BaInP (I41md)

BaInP was built from BaInAs (I41md; itself made from BaGe2 by substitution) by replacing As by P.

How was it computed?
We optimised the atoms and lattice with plane-wave PBEsol in VASP, keeping the symmetry.

Computing times, on virtual CPUs of a shared server
Method | k-points | One run
PBEsol (VASP) | 8×8×8 | 3.5 min on 1 CPU
One run is the wall time to compute the 6-atom cell from scratch, at fixed geometry with those k-points, plus any analysis of its bands, orbitals and charges, which differs between methods.

A machine-learned potential finds that this structure, once disturbed, distorts and gains at least 69 meV per atom. The formation energy's elemental references include orthorhombic P.

Where are the atoms?
data_BaInP
_symmetry_space_group_name_H-M 'I41md'
_symmetry_Int_Tables_number 109
_cell_length_a 4.813
_cell_length_b 4.813
_cell_length_c 15.092
_cell_angle_alpha 90
_cell_angle_beta 90
_cell_angle_gamma 90
loop_
_atom_site_label
_atom_site_fract_x
_atom_site_fract_y
_atom_site_fract_z
P1 0 0 0.8383
In1 0 0 0.6676
Ba1 0 0 0.244

What does the calculation predict?
Method | Formation energy (eV/atom) | Volume per atom (Å³)
PBEsol | −0.604 | 29.13

The machine-learned potential PET-MAD-S 1.6 has no result, as it relaxes the parent to another structure.